Relaxed structures: RbNbAsO5Cl

In RbNbAsO5Cl, one Nb atom in 4 was replaced by Zr, Mo or Ta. All runs used one cell of 36 atoms, in which the atoms and the lattice relaxed.

RbNbAsO5Cl (P4/nmm), relaxed in HSE06:
{"group": "P4/nmm", "origin": 2, "cell": {"a": 6.681, "c": 7.901}, "sites": [["As", "2b", 0.25, 0.75, 0.5], ["Cl", "2c", 0.25, 0.25, 0.9378], ["Nb", "2c", 0.25, 0.25, 0.5971], ["O", "2c", 0.25, 0.25, 0.383], ["O", "8i", 0.0516, 0.75, 0.3696], ["Rb", "2a", 0.25, 0.75, 0]]}

RbNbAsO5Cl (P4/nmm), relaxed in PBEsol:
{"group": "P4/nmm", "origin": 2, "cell": {"a": 6.677, "c": 7.749}, "sites": [["As", "2b", 0.25, 0.75, 0.5], ["Cl", "2c", 0.25, 0.25, 0.0567], ["Nb", "2c", 0.25, 0.25, 0.3989], ["O", "2c", 0.25, 0.25, 0.6199], ["O", "8i", 0.0517, 0.75, 0.6367], ["Rb", "2a", 0.25, 0.75, 0]]}

RbNbAsO5Cl (P4/nmm), relaxed in HISS:
{"group": "P4/nmm", "origin": 2, "cell": {"a": 6.658, "c": 7.836}, "sites": [["As", "2b", 0.25, 0.75, 0.5], ["Cl", "2c", 0.25, 0.25, 0.9386], ["Nb", "2c", 0.25, 0.25, 0.5976], ["O", "2c", 0.25, 0.25, 0.3831], ["O", "8i", 0.0517, 0.75, 0.3704], ["Rb", "2a", 0.25, 0.75, 0]]}

Zr substituting for Nb in RbNbAsO5Cl (P4/nmm), 1 in 4, spin-polarized, relaxed in HSE06:
{"group": "I4mm", "cell": {"a": 9.5, "c": 15.54}, "sites": [["As", "8c", 0.2493, 0.2493, 0.5008], ["Cl", "2a", 0, 0, 0.2149], ["Cl", "2a", 0, 0, 0.7789], ["Cl", "4b", 0, 0.5, 0.2227], ["Nb", "2a", 0, 0, 0.4684], ["Nb", "4b", 0, 0.5, 0.0501], ["O", "2a", 0, 0, 0.0676], ["O", "2a", 0, 0, 0.5763], ["O", "4b", 0, 0.5, 0.4414], ["O", "8c", 0.1452, 0.1452, 0.4391], ["O", "8c", 0.1568, 0.1568, 0.9316], ["O", "16e", 0.1495, 0.3482, 0.5668], ["Rb", "8c", 0.2473, 0.2473, 0.749], ["Zr", "2a", 0, 0, 0.9492]]}

Zr substituting for Nb in RbNbAsO5Cl (P4/nmm), 1 in 4, spin-polarized, relaxed in PBEsol:
{"group": "I4mm", "cell": {"a": 9.496, "c": 15.191}, "sites": [["As", "8c", 0.2493, 0.2493, 0.5003], ["Cl", "2a", 0, 0, 0.2246], ["Cl", "2a", 0, 0, 0.7767], ["Cl", "4b", 0, 0.5, 0.2254], ["Nb", "2a", 0, 0, 0.4634], ["Nb", "4b", 0, 0.5, 0.0518], ["O", "2a", 0, 0, 0.0711], ["O", "2a", 0, 0, 0.575], ["O", "4b", 0, 0.5, 0.4392], ["O", "8c", 0.1458, 0.1458, 0.4345], ["O", "8c", 0.1561, 0.1561, 0.9286], ["O", "16e", 0.1493, 0.348, 0.5696], ["Rb", "8c", 0.2478, 0.2478, 0.7492], ["Zr", "2a", 0, 0, 0.9494]]}

Zr substituting for Nb in RbNbAsO5Cl (P4/nmm), 1 in 4, spin-polarized, relaxed in r2SCAN:
{"group": "I4mm", "cell": {"a": 9.509, "c": 15.236}, "sites": [["As", "8c", 0.249, 0.249, 0.5002], ["Cl", "2a", 0, 0, 0.2281], ["Cl", "2a", 0, 0, 0.7765], ["Cl", "4b", 0, 0.5, 0.2259], ["Nb", "2a", 0, 0, 0.4627], ["Nb", "4b", 0, 0.5, 0.0511], ["O", "2a", 0, 0, 0.0714], ["O", "2a", 0, 0, 0.5736], ["O", "4b", 0, 0.5, 0.4392], ["O", "8c", 0.1464, 0.1464, 0.4351], ["O", "8c", 0.1563, 0.1563, 0.9301], ["O", "16e", 0.1494, 0.3475, 0.5683], ["Rb", "8c", 0.2482, 0.2482, 0.7495], ["Zr", "2a", 0, 0, 0.9495]]}

Zr substituting for Nb in RbNbAsO5Cl (P4/nmm), 1 in 4, spin-polarized, relaxed in HISS:
{"group": "I4mm", "cell": {"a": 9.467, "c": 15.394}, "sites": [["As", "8c", 0.2492, 0.2492, 0.5009], ["Cl", "2a", 0, 0, 0.2155], ["Cl", "2a", 0, 0, 0.778], ["Cl", "4b", 0, 0.5, 0.2234], ["Nb", "2a", 0, 0, 0.4671], ["Nb", "4b", 0, 0.5, 0.0505], ["O", "2a", 0, 0, 0.0685], ["O", "2a", 0, 0, 0.5753], ["O", "4b", 0, 0.5, 0.4414], ["O", "8c", 0.1456, 0.1456, 0.4392], ["O", "8c", 0.1567, 0.1567, 0.9321], ["O", "16e", 0.1495, 0.3481, 0.5665], ["Rb", "8c", 0.2473, 0.2473, 0.749], ["Zr", "2a", 0, 0, 0.9487]]}

Mo substituting for Nb in RbNbAsO5Cl (P4/nmm), 1 in 4, spin-polarized, relaxed in HSE06:
{"group": "I4mm", "cell": {"a": 9.437, "c": 15.718}, "sites": [["As", "8c", 0.2493, 0.2493, 0.9995], ["Cl", "2a", 0, 0, 0.2791], ["Cl", "2a", 0, 0, 0.7856], ["Cl", "4b", 0, 0.5, 0.2199], ["Mo", "2a", 0, 0, 0.9514], ["Nb", "2a", 0, 0, 0.4514], ["Nb", "4b", 0, 0.5, 0.0486], ["O", "2a", 0, 0, 0.0562], ["O", "2a", 0, 0, 0.559], ["O", "4b", 0, 0.5, 0.441], ["O", "8c", 0.1508, 0.1508, 0.9335], ["O", "8c", 0.1508, 0.1508, 0.4343], ["O", "16e", 0.1506, 0.3487, 0.0655], ["Rb", "8c", 0.2496, 0.2496, 0.7512]]}

Mo substituting for Nb in RbNbAsO5Cl (P4/nmm), 1 in 4, spin-polarized, relaxed in PBEsol:
{"group": "I4mm", "cell": {"a": 9.429, "c": 15.418}, "sites": [["As", "8c", 0.2493, 0.2493, 0.9994], ["Cl", "2a", 0, 0, 0.2764], ["Cl", "2a", 0, 0, 0.783], ["Cl", "4b", 0, 0.5, 0.2228], ["Mo", "2a", 0, 0, 0.9492], ["Nb", "2a", 0, 0, 0.4495], ["Nb", "4b", 0, 0.5, 0.0507], ["O", "2a", 0, 0, 0.0575], ["O", "2a", 0, 0, 0.5605], ["O", "4b", 0, 0.5, 0.4397], ["O", "8c", 0.1507, 0.1507, 0.9304], ["O", "8c", 0.1509, 0.1509, 0.4312], ["O", "16e", 0.1507, 0.3486, 0.0688], ["Rb", "8c", 0.2499, 0.2499, 0.2509]]}

Mo substituting for Nb in RbNbAsO5Cl (P4/nmm), 1 in 4, spin-polarized, relaxed in r2SCAN:
{"group": "I4mm", "cell": {"a": 9.443, "c": 15.474}, "sites": [["As", "8c", 0.2493, 0.2493, 0.9995], ["Cl", "2a", 0, 0, 0.2759], ["Cl", "2a", 0, 0, 0.7824], ["Cl", "4b", 0, 0.5, 0.2232], ["Mo", "2a", 0, 0, 0.95], ["Nb", "2a", 0, 0, 0.4503], ["Nb", "4b", 0, 0.5, 0.05], ["O", "2a", 0, 0, 0.0576], ["O", "2a", 0, 0, 0.5606], ["O", "4b", 0, 0.5, 0.4397], ["O", "8c", 0.1511, 0.1511, 0.4325], ["O", "8c", 0.1512, 0.1512, 0.9316], ["O", "16e", 0.1509, 0.3483, 0.0674], ["Rb", "8c", 0.2497, 0.2497, 0.7509]]}

Mo substituting for Nb in RbNbAsO5Cl (P4/nmm), 1 in 4, spin-polarized, relaxed in HISS:
{"group": "I4mm", "cell": {"a": 9.404, "c": 15.586}, "sites": [["As", "8c", 0.2494, 0.2494, 0.9995], ["Cl", "2a", 0, 0, 0.2786], ["Cl", "2a", 0, 0, 0.7847], ["Cl", "4b", 0, 0.5, 0.2204], ["Mo", "2a", 0, 0, 0.9512], ["Nb", "2a", 0, 0, 0.451], ["Nb", "4b", 0, 0.5, 0.0489], ["O", "2a", 0, 0, 0.0561], ["O", "2a", 0, 0, 0.5588], ["O", "4b", 0, 0.5, 0.4411], ["O", "8c", 0.1508, 0.1508, 0.9341], ["O", "8c", 0.151, 0.151, 0.4347], ["O", "16e", 0.1507, 0.3486, 0.0651], ["Rb", "8c", 0.2494, 0.2494, 0.7513]]}

Ta substituting for Nb in RbNbAsO5Cl (P4/nmm), 1 in 4, relaxed in HSE06:
{"group": "I4mm", "cell": {"a": 9.442, "c": 15.81}, "sites": [["As", "8c", 0.2497, 0.2497, 0], ["Cl", "2a", 0, 0, 0.2818], ["Cl", "2a", 0, 0, 0.7824], ["Cl", "4b", 0, 0.5, 0.2188], ["Nb", "2a", 0, 0, 0.4515], ["Nb", "4b", 0, 0.5, 0.0484], ["O", "2a", 0, 0, 0.0604], ["O", "2a", 0, 0, 0.5586], ["O", "4b", 0, 0.5, 0.4415], ["O", "8c", 0.1506, 0.1506, 0.9346], ["O", "8c", 0.151, 0.151, 0.4348], ["O", "16e", 0.1507, 0.3492, 0.0652], ["Rb", "8c", 0.2489, 0.2489, 0.2493], ["Ta", "2a", 0, 0, 0.9516]]}

Ta substituting for Nb in RbNbAsO5Cl (P4/nmm), 1 in 4, relaxed in PBEsol:
{"group": "I4mm", "cell": {"a": 9.434, "c": 15.506}, "sites": [["As", "8c", 0.2497, 0.2497, 0], ["Cl", "2a", 0, 0, 0.279], ["Cl", "2a", 0, 0, 0.7794], ["Cl", "4b", 0, 0.5, 0.2216], ["Nb", "2a", 0, 0, 0.4495], ["Nb", "4b", 0, 0.5, 0.0504], ["O", "2a", 0, 0, 0.0616], ["O", "2a", 0, 0, 0.5599], ["O", "4b", 0, 0.5, 0.44], ["O", "8c", 0.1505, 0.1505, 0.9315], ["O", "8c", 0.1511, 0.1511, 0.4317], ["O", "16e", 0.1508, 0.3491, 0.0683], ["Rb", "8c", 0.249, 0.249, 0.2495], ["Ta", "2a", 0, 0, 0.9497]]}

Ta substituting for Nb in RbNbAsO5Cl (P4/nmm), 1 in 4, relaxed in r2SCAN:
{"group": "I4mm", "cell": {"a": 9.445, "c": 15.559}, "sites": [["As", "8c", 0.2496, 0.2496, 0], ["Cl", "2a", 0, 0, 0.2786], ["Cl", "2a", 0, 0, 0.7791], ["Cl", "4b", 0, 0.5, 0.2219], ["Nb", "2a", 0, 0, 0.4502], ["Nb", "4b", 0, 0.5, 0.0497], ["O", "2a", 0, 0, 0.0614], ["O", "2a", 0, 0, 0.5599], ["O", "4b", 0, 0.5, 0.44], ["O", "8c", 0.1506, 0.1506, 0.9329], ["O", "8c", 0.1514, 0.1514, 0.4329], ["O", "16e", 0.151, 0.3487, 0.067], ["Rb", "8c", 0.2491, 0.2491, 0.2495], ["Ta", "2a", 0, 0, 0.9505]]}

Ta substituting for Nb in RbNbAsO5Cl (P4/nmm), 1 in 4, relaxed in HISS:
{"group": "I4mm", "cell": {"a": 9.41, "c": 15.679}, "sites": [["As", "8c", 0.2497, 0.2497, 0], ["Cl", "2a", 0, 0, 0.2814], ["Cl", "2a", 0, 0, 0.782], ["Cl", "4b", 0, 0.5, 0.2191], ["Nb", "2a", 0, 0, 0.4513], ["Nb", "4b", 0, 0.5, 0.0488], ["O", "2a", 0, 0, 0.0604], ["O", "2a", 0, 0, 0.5585], ["O", "4b", 0, 0.5, 0.4416], ["O", "8c", 0.1506, 0.1506, 0.935], ["O", "8c", 0.1511, 0.1511, 0.4353], ["O", "16e", 0.1508, 0.349, 0.0647], ["Rb", "8c", 0.2488, 0.2488, 0.2492], ["Ta", "2a", 0, 0, 0.9513]]}
